Relaxed structures: V2ZnN

Films of V2ZnN with (10-10) faces were cut to different thicknesses. Each has the bulk's composition, and bare surfaces. Indices refer to the conventional cell of the ordered crystal (P63/mmc). The in-plane lattice was held at the bulk's, and all atoms relaxed.

V2ZnN (P63/mmc), relaxed in PBEsol:
{"group": "P6_3/mmc", "cell": {"a": 2.862, "c": 12.793}, "sites": [["N", "2a", 0, 0, 0], ["V", "4f", "1/3", "2/3", 0.5828], ["Zn", "2c", "1/3", "2/3", 0.25]]}

V2ZnN (P63/mmc), relaxed in r2SCAN+rVV10:
{"group": "P6_3/mmc", "cell": {"a": 2.86, "c": 12.888}, "sites": [["N", "2a", 0, 0, 0], ["V", "4f", "1/3", "2/3", 0.5837], ["Zn", "2c", "1/3", "2/3", 0.25]]}

The (10-10) surface of V2ZnN (P63/mmc), 5.0 Å film, relaxed in r2SCAN:
16
Lattice="2.8689 0 0 0 12.9225 0 0 0 17.1303" pbc="T T F"
Zn 0 3.231 5.473
N 1.434 7.102 7.288
N 1.434 12.282 7.288
V 0 8.405 7.412
V 0 10.978 7.412
Zn 1.434 3.231 7.52
V 0 0.645 7.758
V 0 5.816 7.758
V 1.434 7.107 9.373
V 1.434 12.277 9.373
Zn 0 9.692 9.61
V 1.434 1.944 9.718
V 1.434 4.517 9.718
N 0 0.64 9.842
N 0 5.821 9.842
Zn 1.434 9.692 11.658

The (10-10) surface of V2ZnN (P63/mmc), 5.0 Å film, relaxed in PBEsol:
16
Lattice="2.8616 0 0 0 12.7925 0 0 0 17.1303" pbc="T T F"
Zn 0 3.198 5.548
N 1.431 6.994 7.297
N 1.431 12.195 7.297
V 0 8.291 7.381
V 0 10.897 7.381
Zn 1.431 3.198 7.585
V 0 0.671 7.767
V 0 5.725 7.767
V 1.431 7.068 9.363
V 1.431 12.121 9.363
Zn 0 9.594 9.545
V 1.431 1.895 9.749
V 1.431 4.501 9.749
N 0 0.597 9.833
N 0 5.799 9.833
Zn 1.431 9.594 11.582

The (10-10) surface of V2ZnN (P63/mmc), 5.0 Å film, relaxed in r2SCAN+rVV10:
16
Lattice="2.8605 0 0 0 12.8877 0 0 0 17.1303" pbc="T T F"
Zn 0 3.222 5.512
N 1.43 7.068 7.283
N 1.43 12.263 7.283
V 0 8.376 7.393
V 0 10.956 7.393
Zn 1.43 3.222 7.55
V 0 0.658 7.763
V 0 5.786 7.763
V 1.43 7.102 9.368
V 1.43 12.229 9.368
Zn 0 9.666 9.58
V 1.43 1.932 9.737
V 1.43 4.512 9.737
N 0 0.625 9.847
N 0 5.819 9.847
Zn 1.43 9.666 11.618

The (10-10) surface of V2ZnN (P63/mmc), 7.4 Å film, relaxed in r2SCAN:
24
Lattice="2.8689 0 0 0 12.9225 0 0 0 19.6084" pbc="T T F"
Zn 0 3.231 6.504
V 0 8.187 6.899
V 0 11.197 6.899
N 1.434 6.926 7.18
N 1.434 12.458 7.18
V 0 0.701 7.919
V 0 5.761 7.919
Zn 1.434 3.231 8.596
Zn 0 9.692 8.91
V 1.434 7.603 9.145
V 1.434 11.781 9.145
N 0 0 9.804
N 0 6.461 9.804
V 1.434 1.141 10.464
V 1.434 5.32 10.464
Zn 0 3.231 10.699
Zn 1.434 9.692 11.013
V 0 7.162 11.689
V 0 12.222 11.689
N 1.434 0.465 12.429
N 1.434 5.997 12.429
V 0 1.726 12.709
V 0 4.736 12.709
Zn 0 9.692 13.104

The (10-10) surface of V2ZnN (P63/mmc), 7.4 Å film, relaxed in PBEsol:
24
Lattice="2.8616 0 0 0 12.7925 0 0 0 19.6084" pbc="T T F"
Zn 0 3.198 6.549
V 0 8.046 6.885
V 0 11.143 6.885
N 1.431 6.813 7.185
N 1.431 12.376 7.185
V 0 0.722 7.942
V 0 5.675 7.942
Zn 1.431 3.198 8.649
Zn 0 9.594 8.851
V 1.431 7.519 9.135
V 1.431 11.67 9.135
N 0 0 9.804
N 0 6.396 9.804
V 1.431 1.122 10.473
V 1.431 5.274 10.473
Zn 0 3.198 10.757
Zn 1.431 9.594 10.959
V 0 7.118 11.667
V 0 12.071 11.667
N 1.431 0.417 12.424
N 1.431 5.979 12.424
V 0 1.649 12.723
V 0 4.747 12.723
Zn 0 9.594 13.059

The (10-10) surface of V2ZnN (P63/mmc), 7.4 Å film, relaxed in r2SCAN+rVV10:
24
Lattice="2.8605 0 0 0 12.8877 0 0 0 19.6084" pbc="T T F"
Zn 0 3.222 6.518
V 0 8.163 6.901
V 0 11.169 6.901
N 1.43 6.899 7.187
N 1.43 12.432 7.187
V 0 0.713 7.925
V 0 5.731 7.925
Zn 1.43 3.222 8.604
Zn 0 9.666 8.908
V 1.43 7.585 9.147
V 1.43 11.747 9.147
N 0 0 9.804
N 0 6.444 9.804
V 1.43 1.141 10.462
V 1.43 5.303 10.462
Zn 0 3.222 10.7
Zn 1.43 9.666 11.004
V 0 7.157 11.683
V 0 12.175 11.683
N 1.43 0.455 12.421
N 1.43 5.988 12.421
V 0 1.719 12.708
V 0 4.725 12.708
Zn 0 9.666 13.091

The (10-10) surface of V2ZnN (P63/mmc), 9.9 Å film, relaxed in r2SCAN:
32
Lattice="2.8689 0 0 0 12.9225 0 0 0 22.0866" pbc="T T F"
Zn 0 3.231 6.746
V 0 8.09 6.86
V 0 11.294 6.86
N 1.434 6.834 7.116
N 1.434 12.55 7.116
V 0 0.731 7.91
V 0 5.73 7.91
Zn 0 9.692 8.849
Zn 1.434 3.231 8.896
V 1.434 7.574 9.065
V 1.434 11.81 9.065
N 0 0.05 9.755
N 0 6.411 9.755
V 1.434 1.066 10.628
V 1.434 5.395 10.628
Zn 1.434 9.692 10.937
Zn 0 3.231 11.15
V 0 7.527 11.459
V 0 11.856 11.459
N 1.434 6.511 12.332
N 1.434 12.872 12.332
V 0 1.113 13.022
V 0 5.348 13.022
Zn 1.434 3.231 13.237
Zn 0 9.692 13.19
V 1.434 7.193 14.176
V 1.434 12.191 14.176
N 0 0.373 14.971
N 0 6.088 14.971
V 1.434 1.628 15.226
V 1.434 4.833 15.226
Zn 1.434 9.692 15.34

The (10-10) surface of V2ZnN (P63/mmc), 9.9 Å film, relaxed in PBEsol:
32
Lattice="2.8616 0 0 0 12.7925 0 0 0 22.0866" pbc="T T F"
Zn 0 3.198 6.75
V 0 7.954 6.85
V 0 11.235 6.85
N 1.431 6.724 7.141
N 1.431 12.465 7.141
V 0 0.758 7.955
V 0 5.638 7.955
Zn 0 9.594 8.792
Zn 1.431 3.198 8.917
V 1.431 7.492 9.067
V 1.431 11.696 9.067
N 0 0.035 9.773
N 0 6.361 9.773
V 1.431 1.056 10.617
V 1.431 5.34 10.617
Zn 1.431 9.594 10.897
Zn 0 3.198 11.19
V 0 7.452 11.47
V 0 11.736 11.47
N 1.431 6.431 12.313
N 1.431 12.757 12.313
V 0 1.096 13.02
V 0 5.3 13.02
Zn 0 9.594 13.17
Zn 1.431 3.198 13.295
V 1.431 7.154 14.131
V 1.431 12.034 14.131
N 0 0.327 14.945
N 0 6.069 14.945
V 1.431 1.558 15.236
V 1.431 4.839 15.236
Zn 1.431 9.594 15.336

The (10-10) surface of V2ZnN (P63/mmc), 9.9 Å film, relaxed in r2SCAN+rVV10:
32
Lattice="2.8605 0 0 0 12.8877 0 0 0 22.0866" pbc="T T F"
Zn 0 3.222 6.755
V 0 8.072 6.868
V 0 11.259 6.868
N 1.43 6.814 7.125
N 1.43 12.518 7.125
V 0 0.737 7.92
V 0 5.706 7.92
Zn 1.43 3.222 8.901
Zn 0 9.666 8.859
V 1.43 7.556 9.071
V 1.43 11.775 9.071
N 0 0.051 9.76
N 0 6.393 9.76
V 1.43 1.069 10.629
V 1.43 5.375 10.629
Zn 1.43 9.666 10.939
Zn 0 3.222 11.148
V 0 7.513 11.458
V 0 11.819 11.458
N 1.43 6.494 12.327
N 1.43 12.837 12.327
V 0 1.112 13.016
V 0 5.332 13.016
Zn 1.43 3.222 13.227
Zn 0 9.666 13.185
V 1.43 7.181 14.166
V 1.43 12.15 14.166
N 0 0.37 14.961
N 0 6.074 14.961
V 1.43 1.629 15.219
V 1.43 4.815 15.219
Zn 1.43 9.666 15.332

The (10-10) surface of V2ZnN (P63/mmc), 12.4 Å film, relaxed in r2SCAN:
40
Lattice="2.8689 0 0 0 12.9225 0 0 0 24.5648" pbc="T T F"
Zn 0 3.231 6.792
V 0 8.091 6.874
V 0 11.293 6.874
N 1.434 6.828 7.112
N 1.434 12.556 7.112
V 0 0.747 7.904
V 0 5.715 7.904
Zn 0 9.692 8.875
Zn 1.434 3.231 8.959
V 1.434 7.557 9.06
V 1.434 11.826 9.06
N 0 0.078 9.748
N 0 6.383 9.748
V 1.434 1.095 10.614
V 1.434 5.366 10.614
Zn 1.434 9.692 10.958
Zn 0 3.231 11.389
V 0 7.513 11.44
V 0 11.87 11.44
N 1.434 0 12.282
N 1.434 6.461 12.282
V 0 1.052 13.124
V 0 5.409 13.124
Zn 0 9.692 13.176
Zn 1.434 3.231 13.606
V 1.434 7.557 13.951
V 1.434 11.827 13.951
N 0 6.54 14.816
N 0 12.844 14.816
V 1.434 1.096 15.504
V 1.434 5.365 15.504
Zn 1.434 9.692 15.606
Zn 0 3.231 15.69
V 0 7.208 16.661
V 0 12.176 16.661
N 1.434 0.367 17.453
N 1.434 6.094 17.453
V 0 1.63 17.691
V 0 4.831 17.691
Zn 0 9.692 17.773

The (10-10) surface of V2ZnN (P63/mmc), 12.4 Å film, relaxed in PBEsol:
40
Lattice="2.8616 0 0 0 12.7925 0 0 0 24.5648" pbc="T T F"
Zn 0 3.198 6.79
V 0 7.966 6.864
V 0 11.222 6.864
N 1.431 6.727 7.136
N 1.431 12.461 7.136
V 0 0.763 7.94
V 0 5.633 7.94
Zn 0 9.594 8.822
Zn 1.431 3.198 8.969
V 1.431 7.478 9.066
V 1.431 11.711 9.066
N 0 0.067 9.762
N 0 6.33 9.762
V 1.431 1.08 10.617
V 1.431 5.316 10.617
Zn 1.431 9.594 10.92
Zn 0 3.198 11.406
V 0 7.431 11.448
V 0 11.758 11.448
N 1.431 0 12.282
N 1.431 6.396 12.282
V 0 1.035 13.116
V 0 5.362 13.116
Zn 0 9.594 13.159
Zn 1.431 3.198 13.645
V 1.431 7.477 13.948
V 1.431 11.712 13.948
N 0 6.463 14.803
N 0 12.726 14.803
V 1.431 1.082 15.499
V 1.431 5.315 15.499
Zn 1.431 9.594 15.596
Zn 0 3.198 15.743
V 0 7.159 16.625
V 0 12.029 16.625
N 1.431 0.331 17.429
N 1.431 6.065 17.429
V 0 1.57 17.701
V 0 4.826 17.701
Zn 0 9.594 17.775

The (10-10) surface of V2ZnN (P63/mmc), 12.4 Å film, relaxed in r2SCAN+rVV10:
40
Lattice="2.8605 0 0 0 12.8877 0 0 0 24.5648" pbc="T T F"
Zn 0 3.222 6.805
V 0 8.082 6.888
V 0 11.249 6.888
N 1.43 6.814 7.125
N 1.43 12.518 7.125
V 0 0.749 7.913
V 0 5.695 7.913
Zn 0 9.666 8.897
Zn 1.43 3.222 8.967
V 1.43 7.54 9.072
V 1.43 11.792 9.072
N 0 0.08 9.755
N 0 6.364 9.755
V 1.43 1.098 10.619
V 1.43 5.346 10.619
Zn 1.43 9.666 10.971
Zn 0 3.222 11.389
V 0 7.498 11.442
V 0 11.834 11.442
N 1.43 0 12.282
N 1.43 6.444 12.282
V 0 1.054 13.123
V 0 5.39 13.123
Zn 0 9.666 13.176
Zn 1.43 3.222 13.594
V 1.43 7.542 13.946
V 1.43 11.79 13.946
N 0 6.524 14.81
N 0 12.808 14.81
V 1.43 1.096 15.493
V 1.43 5.348 15.493
Zn 1.43 9.666 15.598
Zn 0 3.222 15.667
V 0 7.192 16.652
V 0 12.139 16.652
N 1.43 0.37 17.44
N 1.43 6.074 17.44
V 0 1.638 17.677
V 0 4.805 17.677
Zn 0 9.666 17.76
